Ni5CuInSb (R3m)

Ni5CuInSb was modelled from Ni5CuSn2 (R-3m; itself made from Ni3Sn by substitution) by replacing Sn by Sb, then making a 1 + 1 superlattice of Sb and In (0001) planes ({111} on the underlying cubic axes).

The geometry is from r2SCAN (our DFT code, 500 eV cutoff) under symmetry constraints. Values from the hybrid HSE06 (our DFT code), PBEsol (our DFT code) and the machine-learned potential PET-OMat-S follow a separate relaxation.

Computing times, on virtual CPUs of a shared AMD EPYC server
Method | k-points | One run
r2SCAN (our DFT code) | 11×11×11 | 4.2 min on 1 CPU
r2SCAN (VASP) | 11×11×11 | not given
PBEsol (our DFT code) | 11×11×11 | 2.5 min on 1 CPU
r2SCAN-L (VASP) | 11×11×11 | not given
r2SCAN+rVV10 (our DFT code) | 11×11×11 | 2.7 min on 1 CPU
HSE06 (our DFT code) | 10×10×10 | 1.8 min on 16 CPUs
PET-OMat-S | n/a | under 1 s on 1 CPU
One run is the wall time to compute the 8-atom cell from scratch, at fixed geometry with those k-points, plus any analysis of its bands, orbitals and charges, which differs between methods.

A machine-learned potential finds that this structure, once disturbed, distorts and gains at least 18 meV per atom. The properties listed below are for a state with no moment on Ni. HSE06 tends to make a metal's bands too wide and its moments too large, so a GGA is often nearer to measurement. The density of states is a broadened average over interpolated bands, and can be 20% or more from the value at the Fermi level itself.

Property | r2SCAN | HSE06 | PBEsol | PET-OMat-S
Formation energy (eV/atom) | −0.059 | −0.127 | −0.106 | −0.079
Volume per atom (Å³) | 12.79 | 12.82 | 12.66 | 13.18
Density of states within 0.4 eV of E_F (states/eV per atom) | 0.69 | 0.43 | 0.72 | n/a

It has no band gap in r2SCAN, and the states at the Fermi level are mainly Ni d. It has none in HSE06 either.

At 0 K, PBEsol finds almost no stiffness against one strain.

The crystal is trigonal (R3m). Its primitive cell in extended XYZ format, in Å:
8
Lattice="4.1676 0 0 -2.0838 3.6092 0 2.0838 1.2031 6.8044" pbc="T T T"
Ni 0 2.406 3.331
Ni 2.084 3.609 2.596
Ni 2.084 1.203 4.329
Ni 4.168 2.406 5.91
Ni 0 2.406 0.765
Cu 2.084 3.609 0.087
In 2.084 1.203 1.734
Sb 2.084 3.609 5.063